Computed properties of Sc4TiN4 (I4/m)

The starting structure is a calculated one from the Alexandria database (agm006043478).

Structure relaxed by r2SCAN in our DFT code. Also run on that structure: the hybrid HSE06 (our DFT code). Relaxed separately: PBEsol (our DFT code) and the machine-learned potential PET-OMat-S.

Computing times, on virtual CPUs of a shared AMD EPYC server
Method | k-points | One run
r2SCAN (our DFT code) | 8×8×8 | 54 s on 1 CPU
r2SCAN (VASP) | 8×8×8 | not given
PBEsol (our DFT code) | 8×8×8 | 37 s on 1 CPU
OFR2 (VASP) | 8×8×8 | not given
r2SCAN (our DFT code, second run) | 8×8×8 | 25 s on 1 CPU
HSE06 (our DFT code) | 8×8×8 | 38 s on 8 CPUs
HISS (our DFT code) | 8×8×8 | 46 s on 8 CPUs
PET-OMat-S | n/a | under 1 s on 1 CPU
PBEsol+DMFT (w2dynamics) | 8×8×8 | not given
One run is the wall time to compute the 9-atom cell from scratch, at fixed geometry with those k-points, plus any analysis of its bands, orbitals and charges, which differs between methods. DMFT's k-points and times are for primitive cells, which can have fewer atoms, and one run covers its bands and all the iterations of its loop.

HSE06 tends to make a metal's bands too wide and its moments too large, so a GGA is often nearer to measurement. The density of states is a broadened average over interpolated bands, and can be 20% or more from the value at the Fermi level itself.

Property | Method and value
Formation energy (eV/atom) | r2SCAN gives −1.901, PBEsol gives −1.831, PET-OMat-S gives −1.723
Volume per atom (Å³) | r2SCAN gives 12.30, PBEsol gives 12.03, PET-OMat-S gives 12.47
Bulk modulus (GPa) | PBEsol gives 179, PET-OMat-S gives 163
Density of states at E_F (states/eV per atom) | r2SCAN gives 0.41, HSE06 gives 0.33, PBEsol gives 0.38
Shear modulus (GPa) | PBEsol gives 129, PET-OMat-S gives 115
Debye temperature from elasticity (K) | PBEsol gives 781, PET-OMat-S gives 743
Highest phonon at Γ (cm⁻¹) | PBEsol gives 601, PET-OMat-S gives 582

It has no band gap in r2SCAN, and the states at the Fermi level are mainly Sc d and Ti d. It has none in HSE06 or HISS either. Dynamical mean-field theory (PBEsol+DMFT in w2dynamics; U = 4.6 eV and J = 0.57 eV on Ti d; a static U of 6 eV on N p) describes the paramagnet at 600 K. Such results depend on U and J, and some true Mott insulators stay metals. The paramagnet is a Fermi liquid. It has a mass enhancement of 1.1 and no large unscreened d moment.

At 0 K, PBEsol finds no imaginary vibration at the zone centre.

The crystal is tetragonal (I4/m). Its primitive cell in POSCAR format:
Sc4TiN4
1.0
-3.5079 3.5079 2.2497
3.5079 -3.5079 2.2497
3.5079 3.5079 -2.2497
N Sc Ti
4 4 1
Direct
0.0956 0.7104 0.806
0.9044 0.2896 0.194
0.2896 0.0956 0.3853
0.7104 0.9044 0.6147
0.1901 0.3911 0.5812
0.8099 0.6089 0.4188
0.6089 0.1901 0.7991
0.3911 0.8099 0.2009
0 0 0